SrAg2Y (Fm-3m)

This crystal was derived from SrMg2Y (Fm-3m) by replacing Mg by Ag.

Method
Structure relaxed by r2SCAN in our DFT code. Relaxed separately: the hybrid HSE06 (our DFT code).

Computing times, on virtual CPUs of a shared AMD EPYC server
Method | k-points | One run
r2SCAN (our DFT code) | 9×9×9 | 26 s on 1 CPU
rMS-RPBEl (VASP) | 9×9×9 | not given
TPSS (VASP) | 9×9×9 | not given
HSE06 (our DFT code) | 7×7×7 | 24 s on 4 CPUs
One run is the wall time to compute the 4-atom cell from scratch, at fixed geometry with those k-points, plus any analysis of its bands, orbitals and charges, which differs between methods.

The plasma energy is the unscreened one, from the bands' slopes on the Fermi surface, which was sampled on a fine grid of its own, and not on the k-mesh. It is not the plasmon's energy, which is shifted by transitions between bands. Among metals that have been measured, Drude fits to optical data mostly come within 10% of such values for simple and noble metals. They are up to about 40% lower for transition metals and their compounds, and lower still for strongly correlated ones. The resistivity is only the part that phonons cause in a perfect, ordered crystal, by the Boltzmann equation with harmonic phonons and no thermal expansion. ABINIT's is scaled to our DFT code's PBEsol plasma energy. In tests, half of 74 compounds measured 1.1 to 2 times r2SCAN's value, or 1.2 to 2.1 times PBEsol's, in part from their defects. A quarter measured more, carbides often several times as much, and a few about a third less than was computed. HSE06 tends to make a metal's bands too wide and its moments too large, so a GGA is often nearer to measurement.

Structure
data_SrAg2Y
_symmetry_space_group_name_H-M 'Fm-3m'
_symmetry_Int_Tables_number 225
_cell_length_a 7.477
_cell_length_b 7.477
_cell_length_c 7.477
_cell_angle_alpha 90
_cell_angle_beta 90
_cell_angle_gamma 90
loop_
_atom_site_label
_atom_site_fract_x
_atom_site_fract_y
_atom_site_fract_z
Ag1 0.25 0.25 0.25
Sr1 0 0 0
Y1 0 0 0.5

Stability
At 0 K, r2SCAN finds no imaginary vibration in a supercell of 32 atoms.

Properties
Property | Method and value
Formation energy (eV/atom) | r2SCAN gives −0.207, HSE06 gives −0.192
Volume per atom (Å³) | r2SCAN gives 26.13, HSE06 gives 26.86
Resistivity from phonons at 300 K (mean over directions), in μΩ cm | r2SCAN gives 18.9
Drude plasma energy (mean over directions), in eV | r2SCAN gives 5.44

It has no band gap in r2SCAN. It has none in HSE06 either. LDA in the program VASP disagrees on the volume per atom, giving 24.08 Å³.